Relaxed structures from a DFT study of Pb on Si's site in Si2ON2 (Cmc21)

They can include metastable forms and reference structures, such as a clean host or a free molecule. Learned potentials proposed many of the starting structures, and made any amorphous part.

A periodic cell (N32O16PbSi31, charge -2), relaxed in DD-RSH-CAM:
80
Lattice="8.8846 -5.5009 0 -8.8846 -5.5009 0 0 -5.5009 -9.712" pbc="T T T"
Si -2.928 -12.957 -9.698
O 4.511 -12.572 -9.656
Si -1.556 -10.245 -9.69
Si -2.857 -7.537 -9.702
Si 2.818 -7.348 -9.706
O -4.46 -12.565 -9.574
Si 7.095 -10.3 -9.517
O 0.015 -9.936 -9.508
N 2.564 -14.279 -8.967
N -6.99 -11.754 -8.973
N 2.025 -11.632 -8.983
N 2.544 -8.938 -8.984
N -1.952 -11.747 -8.93
N -2.485 -9.021 -8.923
N 6.17 -8.976 -8.924
O -0.388 -15.646 -8.821
N 6.754 -11.815 -8.837
Si -6.02 -9.051 -7.366
Si 1.544 -6.267 -7.399
Si -1.538 -11.864 -7.27
Si 1.63 -11.806 -7.313
Si 2.839 -9.013 -7.298
Si -2.871 -9.118 -7.244
Si 5.955 -9.09 -7.228
Si -1.555 -6.354 -7.24
O 0.044 -12.099 -7.117
O -4.44 -9.35 -7.039
O 4.395 -9.293 -6.94
O -0.006 -6.607 -6.95
N -6.912 -10.286 -6.565
N -2.404 -13.117 -6.487
N 2.507 -13.051 -6.533
N -1.967 -10.381 -6.487
N 6.816 -10.38 -6.476
N 1.964 -10.299 -6.549
N -2.418 -7.65 -6.464
N 2.449 -7.525 -6.548
Si 1.63 -10.171 -4.865
Si -6.002 -7.435 -4.879
Si 2.903 -7.396 -4.928
Si -1.569 -4.717 -4.855
Si 1.595 -4.666 -4.918
Si -1.53 -10.212 -4.828
Si -2.841 -7.484 -4.823
Si 6.06 -7.441 -4.83
O 4.49 -7.134 -4.684
O 0.006 -4.444 -4.678
O 0.039 -9.92 -4.648
O -4.413 -7.222 -4.631
N 2.549 -8.889 -4.174
N 2.01 -11.681 -4.137
N -6.423 -8.917 -4.112
N 6.471 -8.94 -4.074
N -1.973 -6.205 -4.066
N 2.035 -6.138 -4.135
N -1.947 -11.691 -4.038
N -2.407 -8.966 -4.033
Si 2.932 -9.048 -2.502
Si 1.645 -6.267 -2.481
Si -2.845 -9.117 -2.376
Si -1.541 -6.358 -2.417
Si 7.361 -6.343 -2.369
Si -7.253 -6.244 -2.433
Si -2.804 -3.602 -2.419
Si 2.876 -3.518 -2.446
O 4.506 -9.316 -2.255
O 0.055 -6.552 -2.291
O 0.047 -12.069 -2.239
O -4.43 -9.344 -2.241
N 1.959 -10.224 -1.879
N -6.385 -7.538 -1.698
N 2.573 -7.5 -1.74
N 1.983 -4.779 -1.689
N -2.413 -7.621 -1.631
N 6.533 -7.65 -1.626
N -1.96 -4.88 -1.64
N -2.002 -10.386 -1.547
Pb 0.661 -8.958 -0.512
Si 2.959 -7.373 -0.029
Si 1.615 -4.645 -0.015

A periodic cell (N32O16PbSi31, charge -3, net moment 1 μB), relaxed in DD-RSH-CAM:
80
Lattice="8.8846 -5.5009 0 -8.8846 -5.5009 0 0 -5.5009 -9.712" pbc="T T T"
O 4.542 -12.527 -9.677
Si -1.58 -10.262 -9.682
Si -2.821 -7.511 -9.711
O -4.548 -12.474 -9.597
Si 7.183 -10.231 -9.543
O 0.004 -9.983 -9.49
N 6.061 -8.98 -9.076
N -7.112 -11.678 -8.979
N 2.074 -11.639 -8.982
N 2.484 -8.884 -8.999
N -1.988 -11.77 -8.946
N -2.496 -9.021 -8.936
N -6.101 -8.833 -8.923
N -1.992 -6.313 -8.919
O 7.816 -9.943 -7.924
Si -1.507 -11.896 -7.298
Si 1.676 -11.796 -7.321
Si 6.159 -9.197 -7.323
Si -5.903 -9.05 -7.306
Si 2.93 -8.996 -7.335
Si 1.542 -6.261 -7.344
Si -1.525 -6.14 -7.268
O 0.092 -12.072 -7.162
Si -2.795 -9.09 -7.236
O 4.487 -9.183 -7.079
O -4.356 -9.362 -6.917
O 0.009 -6.538 -6.889
N -6.867 -10.278 -6.551
N 2.041 -10.284 -6.569
N 2.472 -7.517 -6.568
N -2.292 -13.19 -6.509
N 2.54 -13.05 -6.537
N -1.919 -10.404 -6.522
N -2.341 -7.628 -6.503
N -2.445 -5.051 -6.238
Si -1.526 -10.228 -4.856
Si 1.648 -10.16 -4.9
Si -2.812 -7.478 -4.875
Si 6.085 -7.489 -4.882
Si -5.983 -7.44 -4.886
Si 2.915 -7.387 -4.935
Si 1.547 -4.672 -4.916
Si -1.661 -4.773 -4.801
O 0.056 -9.932 -4.686
O 4.508 -7.146 -4.741
O -0.054 -4.48 -4.743
O -4.401 -7.251 -4.638
N 2.018 -11.678 -4.176
N 2.545 -8.879 -4.178
N -1.945 -11.72 -4.095
N -2.417 -8.981 -4.08
N -6.49 -8.903 -4.112
N 2.013 -6.148 -4.118
N 6.462 -8.945 -4.037
N -1.956 -6.261 -4.006
Si 2.915 -9.051 -2.5
Si -7.295 -6.261 -2.503
Si 1.616 -6.311 -2.451
Si 2.821 -3.525 -2.452
Si -2.886 -9.127 -2.422
Si -1.556 -6.396 -2.379
Si 7.309 -6.331 -2.411
Si -2.815 -3.606 -2.4
O 0.012 -12.05 -2.301
O -4.488 -9.305 -2.3
O 4.488 -9.32 -2.24
O 0.04 -6.624 -2.213
N 1.969 -10.268 -1.912
N -2.482 -7.626 -1.653
N -6.469 -7.542 -1.706
N 2.54 -7.544 -1.708
N 1.951 -4.799 -1.689
N -2.095 -10.407 -1.631
N 6.535 -7.657 -1.639
N -1.966 -4.894 -1.633
Pb 0.818 -9.534 -0.187
Si -3.017 -7.453 -0.02
Si 2.99 -7.404 -0.022
Si 1.605 -4.658 -0.008
Si 2.739 -1.801 -0.017

A periodic cell (N32O16PbSi31, charge -4), relaxed in DD-RSH-CAM:
80
Lattice="8.8846 -5.5009 0 -8.8846 -5.5009 0 0 -5.5009 -9.712" pbc="T T T"
Si -1.561 -10.276 -9.682
Si -2.809 -7.517 -9.7
Si 2.778 -7.32 -9.707
O 4.538 -12.608 -9.586
O -4.496 -12.52 -9.623
Si 7.309 -10.249 -9.544
O 0.023 -9.989 -9.496
N 6.124 -9.009 -9.067
N 2.102 -11.622 -8.972
N 2.527 -8.915 -8.992
N 2.623 -14.333 -8.936
N -1.968 -11.781 -8.942
N -2.473 -9.035 -8.939
N -1.958 -6.326 -8.922
N 1.838 -6.244 -8.943
O 7.808 -9.948 -7.827
Si -1.509 -11.906 -7.292
Si 1.683 -11.792 -7.32
Si 6.194 -9.24 -7.323
Si -5.964 -9.059 -7.338
Si 2.951 -9.001 -7.322
Si 1.549 -6.276 -7.35
Si -1.508 -6.136 -7.264
O 0.093 -12.053 -7.157
Si -2.813 -9.1 -7.249
O 4.509 -9.189 -7.082
O -4.389 -9.353 -6.997
O 0.015 -6.57 -6.874
N 2.053 -10.29 -6.555
N -2.269 -13.218 -6.508
N 2.522 -13.05 -6.525
N -1.952 -10.42 -6.521
N -6.878 -10.285 -6.54
N -2.346 -7.646 -6.508
N 2.483 -7.531 -6.548
N -2.481 -5.098 -6.212
Si -1.539 -10.239 -4.862
Si 1.646 -10.149 -4.888
Si -2.825 -7.488 -4.885
Si 6.099 -7.515 -4.887
Si -6.005 -7.423 -4.871
Si 2.93 -7.389 -4.929
Si 1.543 -4.668 -4.916
Si -1.672 -4.8 -4.798
O 0.044 -9.928 -4.705
O 4.526 -7.16 -4.741
O -0.064 -4.498 -4.737
O -4.414 -7.255 -4.642
N 2.547 -8.872 -4.167
N -1.932 -11.744 -4.111
N 2.018 -11.65 -4.132
N -2.44 -8.998 -4.091
N -6.512 -8.886 -4.106
N 2.053 -6.127 -4.128
N 6.453 -8.971 -4.029
N -1.965 -6.283 -4.001
Si 2.899 -9.038 -2.482
Si 1.669 -6.276 -2.466
Si -2.882 -9.147 -2.423
Si -1.529 -6.406 -2.386
Si 7.286 -6.354 -2.416
Si -7.33 -6.209 -2.439
Si -2.838 -3.638 -2.393
Si 2.815 -3.479 -2.449
O -0.013 -12.08 -2.296
O -4.491 -9.248 -2.307
O 0.079 -6.56 -2.29
O 4.466 -9.396 -2.233
N 1.842 -10.169 -1.892
N 2.659 -7.472 -1.751
N -2.142 -10.451 -1.66
N -2.42 -7.655 -1.653
N -6.46 -7.502 -1.692
N 1.972 -4.77 -1.687
N 6.498 -7.682 -1.643
N -1.961 -4.913 -1.63
Pb 0.538 -9.014 -0.414
Si -2.966 -7.493 -0.019
Si 2.968 -7.421 -0.016
Si 1.63 -4.656 -0.006

A periodic cell (N32O16PbSi31, charge +1, net moment 1 μB), relaxed in DD-RSH-CAM:
80
Lattice="8.8846 -5.5009 0 -8.8846 -5.5009 0 0 -5.5009 -9.712" pbc="T T T"
Si -2.964 -12.88 -9.703
Si -1.567 -10.195 -9.692
O -4.539 -12.491 -9.554
O 4.519 -12.533 -9.604
Si 7.034 -10.117 -9.648
O 0.015 -9.946 -9.48
O -0.443 -14.993 -9.171
N 2 -11.711 -8.96
N 2.502 -8.987 -8.961
N -2.01 -11.682 -8.929
N 6.899 -11.662 -8.93
N -6.149 -8.85 -8.89
N -2.447 -8.923 -8.926
N 6.059 -8.914 -8.936
N 1.906 -6.341 -8.909
Si 1.581 -11.866 -7.297
Si -1.559 -11.833 -7.276
Si 2.839 -9.109 -7.267
Si -1.6 -6.285 -7.271
Si -5.909 -9.066 -7.24
Si -2.805 -9.071 -7.249
Si 5.927 -9.044 -7.23
Si 1.561 -6.352 -7.185
O 0.01 -12.159 -7.114
O -0.011 -6.556 -7.097
O -4.361 -9.364 -6.954
O 4.383 -9.351 -6.919
N -2.476 -13.06 -6.503
N 2.501 -13.094 -6.519
N 1.928 -10.354 -6.544
N -6.853 -10.346 -6.545
N -1.898 -10.324 -6.505
N 6.87 -10.303 -6.515
N -2.431 -7.567 -6.499
N 2.459 -7.602 -6.515
Si 1.593 -10.206 -4.869
Si -5.99 -7.469 -4.874
Si 2.919 -7.444 -4.872
Si -1.566 -4.675 -4.861
Si 1.594 -4.711 -4.872
Si -1.53 -10.167 -4.836
Si -2.85 -7.425 -4.842
Si 6.055 -7.408 -4.833
O 0.022 -4.452 -4.703
O 0.04 -9.893 -4.596
O -4.428 -7.184 -4.631
O 4.477 -7.139 -4.633
N 1.949 -11.747 -4.169
N 2.554 -8.954 -4.165
N -1.945 -11.654 -4.064
N -6.405 -8.965 -4.113
N -2.431 -8.913 -4.074
N 6.489 -8.898 -4.081
N -1.982 -6.157 -4.077
N 1.989 -6.213 -4.106
Si 2.978 -9.072 -2.526
Si -7.302 -6.389 -2.524
Si 2.856 -3.637 -2.458
Si -2.883 -9.05 -2.429
Si 1.567 -6.379 -2.445
Si -1.577 -6.329 -2.417
Si 7.32 -6.286 -2.398
Si -2.778 -3.558 -2.424
O 0.02 -12 -2.162
O -4.454 -9.339 -2.226
O 4.529 -9.295 -2.237
O -0.004 -6.653 -2.23
N 2.094 -10.391 -1.94
N -6.482 -7.655 -1.691
N 2.458 -7.647 -1.663
N 1.98 -4.889 -1.675
N -2.026 -10.309 -1.625
N -2.503 -7.561 -1.64
N 6.511 -7.585 -1.642
N -1.936 -4.831 -1.646
Pb 1.323 -9.949 -0.151
Si 2.872 -2.043 -0.064
Si 2.973 -7.389 -0.018
Si 1.576 -4.737 -0.011
Si -2.817 -1.935 0

A periodic cell (N32O16PbSi31, charge +2, net moment 2 μB), relaxed in DD-RSH-CAM:
80
Lattice="8.8846 -5.5009 0 -8.8846 -5.5009 0 0 -5.5009 -9.712" pbc="T T T"
Si 2.973 -12.881 -9.683
Si -1.533 -10.192 -9.702
Si 1.595 -10.19 -9.71
O 4.533 -12.548 -9.567
O -7.979 -11.456 -9.586
O -4.448 -12.572 -9.507
O 0.03 -9.902 -9.479
N 2.546 -8.973 -8.951
N -2.602 -14.406 -8.914
N 2.57 -14.347 -8.948
N -1.938 -11.691 -8.94
N 2.001 -11.668 -8.949
N 6.886 -11.688 -8.922
N -2.447 -8.954 -8.932
N 1.888 -6.373 -8.886
Si -1.545 -11.813 -7.267
Si 1.599 -11.822 -7.278
Si -2.854 -9.078 -7.263
Si 2.863 -9.073 -7.259
Si -5.985 -9.042 -7.307
Si 5.982 -9.044 -7.2
Si -1.586 -6.305 -7.241
Si 1.561 -6.311 -7.16
O 0.023 -12.127 -7.101
O -4.421 -9.349 -7.05
O -0.013 -6.561 -7.058
O 4.427 -9.334 -6.992
N -2.456 -13.056 -6.506
N 2.499 -13.059 -6.511
N -6.899 -10.295 -6.527
N -1.935 -10.317 -6.514
N 1.956 -10.313 -6.52
N 6.909 -10.306 -6.511
N -2.464 -7.569 -6.515
N 2.482 -7.567 -6.501
Si -1.557 -10.164 -4.852
Si 1.579 -10.174 -4.854
Si -5.997 -7.409 -4.86
Si -2.862 -7.408 -4.856
Si 1.593 -4.645 -4.858
Si 2.89 -7.405 -4.849
Si 6.027 -7.416 -4.843
Si -1.551 -4.668 -4.846
O 0.019 -4.402 -4.651
O 0.011 -9.891 -4.602
O 4.457 -7.158 -4.622
O -4.427 -7.141 -4.62
N 1.978 -11.67 -4.101
N -1.995 -11.649 -4.092
N -6.416 -8.897 -4.092
N -2.458 -8.906 -4.095
N 2.49 -8.905 -4.103
N 6.447 -8.913 -4.088
N -1.953 -6.166 -4.089
N 1.996 -6.149 -4.096
Si -2.919 -9.018 -2.471
Si 2.978 -8.998 -2.478
Si -7.339 -6.33 -2.451
Si 7.282 -6.332 -2.451
Si -1.543 -6.324 -2.434
Si 1.595 -6.296 -2.438
Si -2.803 -3.589 -2.43
Si 2.835 -3.546 -2.442
O -0.029 -11.992 -2.285
O -4.475 -9.27 -2.194
O 4.501 -9.336 -2.191
O 0.029 -6.635 -2.206
N 1.932 -10.229 -1.846
N -2.125 -10.349 -1.663
N -6.449 -7.55 -1.651
N -2.445 -7.577 -1.652
N 6.485 -7.608 -1.653
N -1.932 -4.842 -1.653
N 1.973 -4.808 -1.667
N 2.472 -7.566 -1.639
Pb 0.631 -9.124 -0.217
Si -2.883 -7.366 -0.007
Si 6.699 -4.769 -0.018
Si -2.823 -2.003 -0.007
Si 2.925 -2.015 -0.027

A periodic cell (N32O16PbSi31, charge +4), relaxed in DD-RSH-CAM:
80
Lattice="8.8846 -5.5009 0 -8.8846 -5.5009 0 0 -5.5009 -9.712" pbc="T T T"
Pb 0.023 -13.535 -9.706
Si -2.889 -12.934 -9.663
Si -1.555 -10.235 -9.69
Si -2.792 -7.545 -9.706
O 4.51 -12.808 -9.573
Si 7.164 -10.317 -9.636
O -4.472 -12.576 -9.451
O 0.036 -10.061 -9.474
O -0.182 -15.607 -9.34
N -6.283 -9.117 -9.183
N 2.076 -11.755 -8.966
N 2.491 -9.008 -8.951
N -2.546 -14.439 -8.919
N 6.745 -11.753 -8.863
N -1.968 -11.725 -8.901
N -2.404 -9 -8.905
Si 1.629 -11.862 -7.283
Si -5.986 -9.178 -7.327
Si -2.847 -9.144 -7.256
Si 2.882 -9.137 -7.251
O 0.041 -12.163 -7.198
Si -1.562 -11.843 -7.22
O -4.441 -9.474 -7.158
Si 6.022 -9.087 -7.228
Si -1.7 -6.38 -7.249
O -0.083 -6.728 -7.145
O 4.439 -9.32 -7.034
Si 1.395 -6.414 -6.864
N 2.48 -13.167 -6.57
N -6.966 -10.365 -6.57
N -2.413 -13.114 -6.472
N -1.95 -10.367 -6.461
N 1.992 -10.383 -6.499
N 6.882 -10.376 -6.497
N -2.512 -7.655 -6.471
N 2.459 -7.627 -6.51
Si -6.011 -7.43 -4.867
Si 1.551 -4.653 -4.87
Si -1.558 -10.199 -4.797
Si 1.577 -10.198 -4.826
Si -2.891 -7.486 -4.818
Si 2.95 -7.453 -4.841
Si 6.084 -7.449 -4.809
Si -1.599 -4.722 -4.844
O -0.011 -4.469 -4.664
O 0.021 -9.889 -4.616
O -4.459 -7.191 -4.623
O 4.495 -7.165 -4.63
N 1.976 -6.186 -4.182
N 6.458 -8.953 -4.07
N -6.425 -8.934 -4.129
N 2.504 -8.941 -4.08
N -2.004 -6.214 -4.082
N -1.906 -11.707 -4.043
N 2.021 -11.658 -4.011
N -2.494 -8.97 -4.028
Si 3.008 -8.992 -2.463
Si 1.557 -6.316 -2.527
Si 2.836 -3.614 -2.497
Si -2.889 -9.109 -2.374
Si -1.601 -6.344 -2.443
Si 7.351 -6.313 -2.377
Si -2.759 -3.586 -2.411
O 0 -6.651 -2.289
Si -7.264 -6.287 -2.338
O 4.533 -9.277 -2.182
O 0.066 -11.875 -2.115
O -4.497 -9.238 -2.083
N -6.443 -7.617 -1.661
N 2.474 -7.542 -1.73
N 1.957 -4.854 -1.71
N -2.088 -10.385 -1.598
N -2.42 -7.615 -1.593
N 6.578 -7.639 -1.623
N -1.946 -4.879 -1.636
N 2.262 -10.268 -1.424
Si 3.15 -2.347 -0.203
Si 2.989 -7.422 -0.122
N -6.558 -4.714 -0.131
Si 1.58 -4.775 -0.038

A periodic cell (N32O16PbSi31, charge +3, net moment 1 μB), relaxed in DD-RSH-CAM:
80
Lattice="8.8846 -5.5009 0 -8.8846 -5.5009 0 0 -5.5009 -9.712" pbc="T T T"
Pb -0.012 -13.476 -9.707
Si -2.984 -12.944 -9.673
Si -1.566 -10.254 -9.695
Si 1.59 -10.278 -9.703
Si 7.152 -10.296 -9.663
O 4.527 -12.783 -9.585
Si 2.853 -7.586 -9.632
O 0.024 -10.12 -9.459
O -0.192 -15.559 -9.397
O -4.544 -12.586 -9.421
N -6.26 -9.101 -9.172
N -2.574 -14.441 -8.93
N 2.08 -11.773 -8.931
N -2.022 -11.737 -8.912
N 6.784 -11.746 -8.886
N -2.387 -8.991 -8.923
N 2.462 -9.039 -8.883
Si 1.614 -11.89 -7.256
Si -5.965 -9.182 -7.314
Si -2.809 -9.118 -7.268
Si -1.594 -6.372 -7.281
O 0.015 -12.176 -7.21
Si -1.592 -11.855 -7.236
O -4.404 -9.404 -7.164
Si 2.887 -9.18 -7.211
Si 6.014 -9.113 -7.238
O 0.008 -6.691 -7.218
Si 1.562 -6.45 -7.224
O 4.449 -9.405 -7.007
N -6.876 -10.422 -6.597
N -2.444 -13.123 -6.486
N -1.946 -10.37 -6.477
N 1.996 -10.43 -6.456
N 6.928 -10.374 -6.522
N -6.432 -7.694 -6.54
N 2.472 -7.671 -6.489
N -2.43 -7.64 -6.488
Si -1.563 -4.727 -4.866
Si 1.589 -4.707 -4.898
Si -1.557 -10.205 -4.81
Si 1.586 -10.225 -4.795
Si -6.014 -7.465 -4.838
Si -2.867 -7.479 -4.847
Si 2.918 -7.46 -4.842
Si 6.065 -7.463 -4.819
O -4.446 -7.217 -4.679
O 0.022 -4.495 -4.703
O 0.023 -9.932 -4.609
O 4.48 -7.212 -4.617
N -1.931 -11.709 -4.06
N 6.485 -8.959 -4.083
N -6.459 -8.942 -4.08
N 2.485 -8.95 -4.058
N -2.003 -6.205 -4.088
N 2.016 -6.186 -4.132
N 2.047 -11.676 -3.972
N -2.468 -8.958 -4.049
Si 3.007 -8.979 -2.454
Si 1.571 -6.296 -2.5
Si -2.914 -9.097 -2.403
Si -1.606 -6.347 -2.448
Si 7.334 -6.297 -2.395
Si -2.75 -3.585 -2.426
Si 2.813 -3.571 -2.414
O 0 -6.642 -2.291
Si -7.27 -6.291 -2.307
O 4.539 -9.262 -2.196
O -4.502 -9.238 -2.175
O 0.047 -11.82 -2.137
N 2.47 -7.538 -1.703
N 1.958 -4.85 -1.658
N -2.121 -10.378 -1.619
N -2.45 -7.606 -1.599
N 6.587 -7.637 -1.639
N -1.948 -4.879 -1.643
N -6.513 -7.599 -1.54
N 2.267 -10.249 -1.417
Si 3 -7.415 -0.102
N -6.549 -4.685 -0.128
Si -2.774 -2.031 -0.006

A periodic cell (N32O16PbSi31, charge -2), relaxed in r2SCAN:
80
Lattice="8.8846 -5.5009 0 -8.8846 -5.5009 0 0 -5.5009 -9.712" pbc="T T T"
Si -2.933 -12.952 -9.696
Si -1.552 -10.236 -9.688
Si -2.864 -7.527 -9.702
O 4.513 -12.486 -9.615
O -4.458 -12.485 -9.537
Si 7.121 -10.29 -9.506
O 0.016 -9.862 -9.465
N 2.606 -14.304 -9
N 1.99 -11.641 -9.001
N 2.592 -8.94 -9.007
N 1.835 -6.248 -9.012
N -1.913 -11.76 -8.946
N -2.53 -9.033 -8.937
N 6.127 -8.991 -8.936
N -2.071 -6.327 -8.852
O -0.378 -15.59 -8.739
Si -6.02 -9.069 -7.385
Si 1.536 -6.271 -7.419
Si -1.53 -11.879 -7.274
Si 1.63 -11.817 -7.32
Si 2.839 -9.018 -7.309
Si -2.882 -9.136 -7.247
Si 5.945 -9.103 -7.228
Si -1.552 -6.371 -7.233
O 0.05 -12.179 -7.079
O -4.45 -9.437 -7.005
O 4.385 -9.371 -6.901
O -0.001 -6.672 -6.913
N 2.551 -13.048 -6.555
N -6.954 -10.278 -6.585
N 1.921 -10.288 -6.569
N 2.489 -7.507 -6.575
N -2.444 -13.11 -6.5
N -1.929 -10.377 -6.502
N 6.837 -10.38 -6.483
N -2.465 -7.649 -6.478
Si 1.626 -10.161 -4.87
Si -5.999 -7.426 -4.887
Si 2.907 -7.386 -4.938
Si -1.57 -4.707 -4.855
Si 1.589 -4.656 -4.927
Si -1.525 -10.204 -4.831
Si -2.847 -7.478 -4.823
Si 6.055 -7.43 -4.83
O 0.04 -9.841 -4.608
O -4.415 -7.148 -4.585
O 4.489 -7.057 -4.644
O 0.004 -4.371 -4.637
N 1.967 -11.692 -4.155
N 2.59 -8.898 -4.193
N 1.996 -6.147 -4.156
N -6.38 -8.929 -4.132
N 6.428 -8.947 -4.086
N -1.94 -6.214 -4.079
N -1.907 -11.7 -4.048
N -2.445 -8.978 -4.044
Si 2.933 -9.059 -2.506
Si 1.652 -6.271 -2.49
Si 2.884 -3.526 -2.454
Si -2.842 -9.132 -2.373
Si -1.539 -6.365 -2.42
Si 7.372 -6.355 -2.367
Si -7.254 -6.254 -2.436
Si -2.813 -3.613 -2.42
O 0.061 -6.606 -2.267
O 0.055 -12.15 -2.199
O -4.428 -9.417 -2.201
O 4.5 -9.395 -2.211
N 1.922 -10.219 -1.893
N 2.613 -7.492 -1.758
N -6.335 -7.527 -1.717
N -1.923 -4.871 -1.651
N 1.946 -4.766 -1.707
N -2.441 -7.616 -1.64
N 6.492 -7.642 -1.639
N -1.956 -10.381 -1.547
Pb 0.622 -8.89 -0.518
Si 2.967 -7.367 -0.035
Si 1.615 -4.63 -0.019
Si 2.817 -1.824 -0.001
